Relaxed structures: ZnInAlO4

A uniaxial stress strained ZnInAlO4 along [010]. Positive strain is tensile. Indices refer to the conventional cell of the ordered crystal (Imma). On the cubic axes of the simpler crystal in which Al and In aren't told apart, [010] is of the type <110>. The atoms and the rest of the lattice relaxed, so that the only stress is the imposed one.

ZnInAlO4 (Imma), -1.5% uniaxial strain along [010], relaxed in r2SCAN:
{"group": "Imma", "cell": {"a": 5.91, "b": 6.029, "c": 8.636}, "sites": [["Al", "4d", 0.25, 0.25, 0.75], ["In", "4a", 0, 0, 0], ["O", "8h", 0, 0.033, 0.7507], ["O", "8i", 0.249, 0.25, 0.9714], ["Zn", "4e", 0, 0.25, 0.3779]]}

ZnInAlO4 (Imma), -1.5% uniaxial strain along [010], relaxed in PBEsol:
{"group": "Imma", "cell": {"a": 5.918, "b": 6.023, "c": 8.644}, "sites": [["Al", "4d", 0.25, 0.25, 0.75], ["In", "4a", 0, 0, 0], ["O", "8h", 0, 0.0325, 0.7504], ["O", "8i", 0.2499, 0.25, 0.9718], ["Zn", "4e", 0, 0.25, 0.3774]]}

ZnInAlO4 (Imma), -3% uniaxial strain along [010], relaxed in r2SCAN:
{"group": "Imma", "cell": {"a": 5.918, "b": 5.937, "c": 8.7}, "sites": [["Al", "4d", 0.25, 0.25, 0.75], ["In", "4a", 0, 0, 0], ["O", "8h", 0, 0.0311, 0.752], ["O", "8i", 0.249, 0.25, 0.5303], ["Zn", "4e", 0, 0.25, 0.379]]}

ZnInAlO4 (Imma), -3% uniaxial strain along [010], relaxed in PBEsol:
{"group": "Imma", "cell": {"a": 5.926, "b": 5.931, "c": 8.708}, "sites": [["Al", "4d", 0.25, 0.25, 0.75], ["In", "4a", 0, 0, 0], ["O", "8h", 0, 0.0306, 0.7517], ["O", "8i", 0.2481, 0.25, 0.5299], ["Zn", "4e", 0, 0.25, 0.3785]]}

ZnInAlO4 (Imma), -4.5% uniaxial strain along [010], relaxed in r2SCAN:
{"group": "Imma", "cell": {"a": 5.845, "b": 5.926, "c": 8.764}, "sites": [["Al", "4a", 0, 0, 0], ["In", "4d", 0.25, 0.25, 0.75], ["O", "8h", 0, 0.003, 0.2181], ["O", "8i", 0.2209, 0.25, 0.9967], ["Zn", "4e", 0, 0.25, 0.3698]]}

ZnInAlO4 (Imma), -4.5% uniaxial strain along [010], relaxed in PBEsol:
{"group": "Imma", "cell": {"a": 5.839, "b": 5.935, "c": 8.771}, "sites": [["Al", "4a", 0, 0, 0], ["In", "4d", 0.25, 0.25, 0.75], ["O", "8h", 0, 0.004, 0.2185], ["O", "8i", 0.2213, 0.25, 0.997], ["Zn", "4e", 0, 0.25, 0.3702]]}

ZnInAlO4 (Imma), -4.5% uniaxial strain along [010], other dimensions held, relaxed in r2SCAN:
{"group": "Imma", "cell": {"a": 5.845, "b": 5.903, "c": 8.571}, "sites": [["Al", "4a", 0, 0, 0], ["In", "4d", 0.25, 0.25, 0.75], ["O", "8h", 0, 0.0022, 0.2199], ["O", "8i", 0.2197, 0.25, 0.9987], ["Zn", "4e", 0, 0.25, 0.3709]]}

ZnInAlO4 (Imma), -4.5% uniaxial strain along [010], other dimensions held, relaxed in PBEsol:
{"group": "Imma", "cell": {"a": 5.839, "b": 5.911, "c": 8.578}, "sites": [["Al", "4a", 0, 0, 0], ["In", "4d", 0.25, 0.25, 0.75], ["O", "8h", 0, 0.0032, 0.2203], ["O", "8i", 0.2201, 0.25, 0.999], ["Zn", "4e", 0, 0.25, 0.3713]]}
